Relaxed structures: LuAu2In

The amount of Sc in LuAu2In was varied, by putting it in place of one Lu atom in cells of 32 and 16 atoms. In each cell the atoms and the lattice relaxed.

LuAu2In (Fm-3m), relaxed in SCAN (GPAW):
{"group": "Fm-3m", "cell": {"a": 6.81}, "sites": [["Au", "8c", 0.25, 0.25, 0.25], ["In", "4a", 0, 0, 0], ["Lu", "4b", 0, 0, 0.5]]}

Sc substituting for Lu in LuAu2In (Fm-3m), 12.5% Sc, relaxed in PBE (VASP):
{"group": "Fm-3m", "cell": {"a": 13.831}, "sites": [["Au", "32f", 0.1219, 0.1219, 0.3781], ["Au", "32f", 0.1258, 0.1258, 0.1258], ["In", "8c", 0.25, 0.25, 0.25], ["In", "24e", 0, 0, 0.2494], ["Lu", "4a", 0, 0, 0], ["Lu", "24d", 0, 0.25, 0.25], ["Sc", "4b", 0, 0, 0.5]]}

Sc substituting for Lu in LuAu2In (Fm-3m), 25% Sc, relaxed in PBE (VASP):
{"group": "Pm-3m", "cell": {"a": 6.901}, "sites": [["Au", "8g", 0.2542, 0.2542, 0.2542], ["In", "1a", 0, 0, 0], ["In", "3c", 0, 0.5, 0.5], ["Lu", "3d", 0, 0, 0.5], ["Sc", "1b", 0.5, 0.5, 0.5]]}

Sc substituting for Lu in LuAu2In (Fm-3m), 25% Sc, relaxed in SCAN (GPAW):
{"group": "Pm-3m", "cell": {"a": 6.784}, "sites": [["Au", "8g", 0.2537, 0.2537, 0.2537], ["In", "1a", 0, 0, 0], ["In", "3c", 0, 0.5, 0.5], ["Lu", "3d", 0, 0, 0.5], ["Sc", "1b", 0.5, 0.5, 0.5]]}
